Relaxed structures: ZrPt2Se6

In ZrPt2Se6, one Se atom in 24 (site 2 of 3) was replaced by P, As or I. All runs used one cell of 36 atoms, in which the atoms and the lattice relaxed.

ZrPt2Se6 (P-3m1), relaxed in r2SCAN+D3(BJ) (VASP):
{"group": "P-3m1", "cell": {"a": 3.738, "c": 16.724}, "sites": [["Pt", "2c", 0, 0, 0.3457], ["Se", "2d", "1/3", "2/3", 0.0953], ["Se", "2d", "1/3", "2/3", 0.4224], ["Se", "2d", "1/3", "2/3", 0.732], ["Zr", "1a", 0, 0, 0]]}

P substituting for Se (site 2 of 3) in ZrPt2Se6 (P-3m1), 1 in 24, relaxed in r2SCAN+D3(BJ) (VASP):
{"group": "P3m1", "cell": {"a": 7.482, "c": 16.444}, "sites": [["P", "1a", 0, 0, 0.7228], ["Pt", "1b", "1/3", "2/3", 0.3484], ["Pt", "1b", "1/3", "2/3", 0.655], ["Pt", "3d", 0.3287, 0.1644, 0.6554], ["Pt", "3d", 0.3334, 0.1667, 0.3485], ["Se", "1a", 0, 0, 0.0949], ["Se", "1a", 0, 0, 0.426], ["Se", "1c", "2/3", "1/3", 0.2695], ["Se", "1c", "2/3", "1/3", 0.5719], ["Se", "1c", "2/3", "1/3", 0.9018], ["Se", "3d", 0.0012, 0.5006, 0.0944], ["Se", "3d", 0.1656, 0.3311, 0.9007], ["Se", "3d", 0.1658, 0.3315, 0.5783], ["Se", "3d", 0.1666, 0.3332, 0.2696], ["Se", "3d", 0.5004, 0.0008, 0.4263], ["Se", "3d", 0.5004, 0.0009, 0.7329], ["Zr", "1b", "1/3", "2/3", 0.9964], ["Zr", "3d", 0.3333, 0.1666, 0.9983]]}

P substituting for Se (site 2 of 3) in ZrPt2Se6 (P-3m1), 1 in 24, relaxed in rev-vdW-DF2 (VASP):
{"group": "P3m1", "cell": {"a": 7.518, "c": 16.205}, "sites": [["P", "1a", 0, 0, 0.7255], ["Pt", "1b", "1/3", "2/3", 0.3477], ["Pt", "1b", "1/3", "2/3", 0.6555], ["Pt", "3d", 0.3287, 0.1643, 0.6562], ["Pt", "3d", 0.3334, 0.1667, 0.3476], ["Se", "1a", 0, 0, 0.0975], ["Se", "1a", 0, 0, 0.4273], ["Se", "1c", "2/3", "1/3", 0.2666], ["Se", "1c", "2/3", "1/3", 0.5706], ["Se", "1c", "2/3", "1/3", 0.8995], ["Se", "3d", 0.0013, 0.5006, 0.097], ["Se", "3d", 0.1654, 0.3308, 0.8983], ["Se", "3d", 0.1658, 0.3317, 0.5766], ["Se", "3d", 0.1667, 0.3334, 0.2668], ["Se", "3d", 0.5004, 0.0008, 0.7356], ["Se", "3d", 0.5005, 0.0011, 0.4277], ["Zr", "1b", "1/3", "2/3", 0.9967], ["Zr", "3d", 0.3332, 0.1666, 0.9985]]}

As substituting for Se (site 2 of 3) in ZrPt2Se6 (P-3m1), 1 in 24, relaxed in r2SCAN+D3(BJ) (VASP):
{"group": "P3m1", "cell": {"a": 7.492, "c": 16.47}, "sites": [["As", "1a", 0, 0, 0.7308], ["Pt", "1b", "1/3", "2/3", 0.3487], ["Pt", "1b", "1/3", "2/3", 0.6535], ["Pt", "3d", 0.3329, 0.1664, 0.653], ["Pt", "3d", 0.3334, 0.1667, 0.3488], ["Se", "1a", 0, 0, 0.0953], ["Se", "1a", 0, 0, 0.4261], ["Se", "1c", "2/3", "1/3", 0.2701], ["Se", "1c", "2/3", "1/3", 0.5673], ["Se", "1c", "2/3", "1/3", 0.9027], ["Se", "3d", 0.0012, 0.5006, 0.095], ["Se", "3d", 0.1654, 0.3307, 0.5777], ["Se", "3d", 0.1657, 0.3314, 0.9019], ["Se", "3d", 0.1666, 0.3331, 0.2702], ["Se", "3d", 0.5005, 0.001, 0.4263], ["Se", "3d", 0.5011, 0.0022, 0.7307], ["Zr", "1b", "1/3", "2/3", 0.9972], ["Zr", "3d", 0.3335, 0.1667, 0.9991]]}

As substituting for Se (site 2 of 3) in ZrPt2Se6 (P-3m1), 1 in 24, relaxed in rev-vdW-DF2 (VASP):
{"group": "P3m1", "cell": {"a": 7.528, "c": 16.245}, "sites": [["As", "1a", 0, 0, 0.7341], ["Pt", "1b", "1/3", "2/3", 0.3477], ["Pt", "1b", "1/3", "2/3", 0.6546], ["Pt", "3d", 0.3333, 0.1666, 0.6542], ["Pt", "3d", 0.3333, 0.1667, 0.3477], ["Se", "1a", 0, 0, 0.0977], ["Se", "1a", 0, 0, 0.4271], ["Se", "1c", "2/3", "1/3", 0.2671], ["Se", "1c", "2/3", "1/3", 0.5662], ["Se", "1c", "2/3", "1/3", 0.9004], ["Se", "3d", 0.0014, 0.5007, 0.0973], ["Se", "3d", 0.1654, 0.3309, 0.5765], ["Se", "3d", 0.1655, 0.331, 0.8994], ["Se", "3d", 0.1667, 0.3333, 0.2673], ["Se", "3d", 0.5006, 0.0011, 0.4273], ["Se", "3d", 0.5011, 0.0021, 0.7338], ["Zr", "1b", "1/3", "2/3", 0.9973], ["Zr", "3d", 0.3335, 0.1668, 0.9992]]}

I substituting for Se (site 2 of 3) in ZrPt2Se6 (P-3m1), 1 in 24, relaxed in r2SCAN+D3(BJ) (VASP):
{"group": "P3m1", "cell": {"a": 7.494, "c": 16.898}, "sites": [["I", "1a", 0, 0, 0.7437], ["Pt", "1b", "1/3", "2/3", 0.3465], ["Pt", "1b", "1/3", "2/3", 0.6485], ["Pt", "3d", 0.3333, 0.1666, 0.3458], ["Pt", "3d", 0.3384, 0.1692, 0.6472], ["Se", "1a", 0, 0, 0.0983], ["Se", "1a", 0, 0, 0.4214], ["Se", "1c", "2/3", "1/3", 0.2692], ["Se", "1c", "2/3", "1/3", 0.5709], ["Se", "1c", "2/3", "1/3", 0.9096], ["Se", "3d", 0.1669, 0.3339, 0.2695], ["Se", "3d", 0.1671, 0.3342, 0.5721], ["Se", "3d", 0.1678, 0.3356, 0.9106], ["Se", "3d", 0.5005, 0.001, 0.0989], ["Se", "3d", 0.5005, 0.001, 0.7252], ["Se", "3d", 0.5008, 0.0017, 0.4218], ["Zr", "1b", "1/3", "2/3", 0.006], ["Zr", "3d", 0.3336, 0.1668, 0.0043]]}

I substituting for Se (site 2 of 3) in ZrPt2Se6 (P-3m1), 1 in 24, relaxed in rev-vdW-DF2 (VASP):
{"group": "P3m1", "cell": {"a": 7.538, "c": 16.581}, "sites": [["I", "1a", 0, 0, 0.7449], ["Pt", "1b", "1/3", "2/3", 0.3467], ["Pt", "1b", "1/3", "2/3", 0.6482], ["Pt", "3d", 0.3332, 0.1666, 0.346], ["Pt", "3d", 0.3384, 0.1692, 0.6468], ["Se", "1a", 0, 0, 0.1012], ["Se", "1a", 0, 0, 0.4239], ["Se", "1c", "2/3", "1/3", 0.2671], ["Se", "1c", "2/3", "1/3", 0.5682], ["Se", "1c", "2/3", "1/3", 0.9072], ["Se", "3d", 0.1669, 0.3337, 0.2675], ["Se", "3d", 0.1671, 0.3343, 0.5694], ["Se", "3d", 0.168, 0.3359, 0.9083], ["Se", "3d", 0.5005, 0.001, 0.7271], ["Se", "3d", 0.5005, 0.0011, 0.1018], ["Se", "3d", 0.5008, 0.0016, 0.4242], ["Zr", "1b", "1/3", "2/3", 0.0063], ["Zr", "3d", 0.3337, 0.1668, 0.0045]]}
